Sn2Si4C3Ge3 (Cm)

The starting structure is that of SiGe (F-43m), with 1/2 of the Ge replaced by C and 1/3 of the Si replaced by Sn in one ordered arrangement.

VASP relaxed the cell in PBEsol, with PBE PAW potentials (C, Si, Ge_d, Sn_d), a 520 eV cutoff, Gaussian smearing of 0.1 eV. That geometry also served for r2SCAN (GPAW). A copy was also relaxed with the machine-learned potential PET-OMat-S.

Computing times, on virtual CPUs of a shared server
Method | k-points | One run
PBEsol (VASP) | 10×5×10 | not given
r2SCAN (GPAW) | 10×5×10 | 22 min on 8 CPUs
PET-OMat-S | n/a | under 1 s on 1 CPU
One run is the wall time to compute the 12-atom cell from scratch, at fixed geometry with those k-points, plus any analysis of its bands, orbitals and charges, which differs between methods.

The density of states is a broadened average over interpolated bands, and can be 20% or more from the value at the Fermi level itself. The formation energy's elemental references include diamond-cubic C.

data_Sn2Si4C3Ge3
_symmetry_space_group_name_H-M 'Cm'
_symmetry_Int_Tables_number 8
_cell_length_a 15.839
_cell_length_b 3.479
_cell_length_c 7.546
_cell_angle_alpha 90
_cell_angle_beta 105.22
_cell_angle_gamma 90
loop_
_atom_site_label
_atom_site_fract_x
_atom_site_fract_y
_atom_site_fract_z
C1 0.9053 0 0.7013
C2 0.2726 0 0.8452
C3 0.2473 0 0.4247
Si1 0.9895 0 0.9487
Si2 0.9785 0 0.5362
Si3 0.3343 0 0.6676
Si4 0.6818 0 0.3665
Ge1 0.9311 0 0.2138
Ge2 0.5935 0 0.0461
Ge3 0.5706 0 0.5235
Sn1 0.6907 0 0.8177
Sn2 0.3048 0 0.1586

Property | PBEsol | PET-OMat-S | r2SCAN
Formation energy (eV/atom) | 0.437 | 0.449 | n/a
Volume per atom (Å³) | 16.72 | 17.28 | n/a
Bulk modulus (GPa) | n/a | 91 | n/a
Density of states within 0.4 eV of E_F (states/eV per atom) | 0.22 | n/a | 0.18

It has no band gap in PBEsol.

At 0 K, PET-OMat-S finds no imaginary vibration in a supercell of 24 atoms. In PBEsol it is unstable against its elements.